Relaxed structures: MgCoO2

Films of MgCoO2 with (100) faces were cut to different thicknesses. Each has the bulk's composition, and bare surfaces. Indices refer to the conventional cell of the ordered crystal (Pmn21). On the hexagonal axes of the simpler crystal in which Mg and Co aren't told apart, (100) is of the type {11-20}. The in-plane lattice was held at the bulk's, and all atoms relaxed.

The (100) surface of MgCoO2 (Pmn21), 4.9 Å film, spin-polarized, not the ground state, relaxed in PBE:
12
Lattice="5.6649 0 0 0 5.1921 0 0 0 16.2816" pbc="T T F"
O 3.357 0.621 6.539
O 5.2 3.263 6.477
Mg 3.416 2.53 6.597
Co 4.998 5.057 6.94
Mg 2.365 0.003 8.141
O 0.555 0.763 8.141
Co 0.403 2.783 8.141
O 2.378 3.199 8.141
Co 4.998 5.057 9.341
O 3.357 0.621 9.743
Mg 3.416 2.53 9.685
O 5.2 3.263 9.804

The (100) surface of MgCoO2 (Pmn21), 6.6 Å film, spin-polarized, not the ground state, relaxed in PBE:
16
Lattice="5.6649 0 0 0 5.1921 0 0 0 17.9224" pbc="T T F"
O 3.445 0.612 6.53
Mg 3.493 2.514 6.638
O 5.279 3.233 6.603
Co 5.033 5.012 6.971
O 0.619 0.744 8.084
O 2.401 3.196 8.105
Mg 2.433 5.18 8.092
Co 0.456 2.764 8.33
Co 5.209 0.167 9.593
O 3.264 0.6 9.817
Mg 3.232 2.584 9.83
O 5.046 3.34 9.839
Co 0.632 2.416 10.951
O 0.386 0.637 11.319
Mg 2.172 5.111 11.285
O 2.22 3.208 11.392

The (100) surface of MgCoO2 (Pmn21), 8.2 Å film, spin-polarized, not the ground state, relaxed in PBE:
20
Lattice="5.6649 0 0 0 5.1921 0 0 0 19.5632" pbc="T T F"
O 5.225 3.297 6.526
O 3.401 0.629 6.576
Mg 3.455 2.535 6.606
Co 5.018 5.063 7.057
Co 0.426 2.718 8.145
O 2.359 3.197 8.094
Mg 2.368 5.188 8.113
O 0.537 0.721 8.25
O 3.259 0.594 9.782
Mg 3.214 2.569 9.782
O 5.113 3.157 9.782
Co 5.138 5.121 9.782
O 0.537 0.721 11.313
Co 0.426 2.718 11.418
O 2.359 3.197 11.469
Mg 2.368 5.188 11.45
Co 5.018 5.063 12.506
O 3.401 0.629 12.987
Mg 3.455 2.535 12.957
O 5.225 3.297 13.038

The (100) surface of MgCoO2 (Pmn21), 9.8 Å film, spin-polarized, not the ground state, relaxed in PBE:
24
Lattice="5.6649 0 0 0 5.1921 0 0 0 21.204" pbc="T T F"
O 5.279 3.235 6.513
O 3.468 0.613 6.564
Mg 3.49 2.516 6.621
Co 5.074 4.999 6.98
Mg 2.429 0.002 8.107
O 0.603 0.761 8.145
O 2.42 3.202 8.113
Co 0.451 2.81 8.213
Co 5.218 5.179 9.602
O 3.323 0.595 9.791
Mg 3.306 2.589 9.801
O 5.218 3.188 9.875
O 0.447 0.592 11.329
O 2.342 3.191 11.413
Mg 2.359 5.185 11.403
Co 0.447 2.583 11.602
Co 5.214 0.214 12.991
O 3.245 0.606 13.09
Mg 3.236 2.598 13.097
O 5.062 3.357 13.059
Co 0.591 2.403 14.224
O 2.197 3.209 14.64
Mg 2.175 5.112 14.583
O 0.386 0.638 14.691
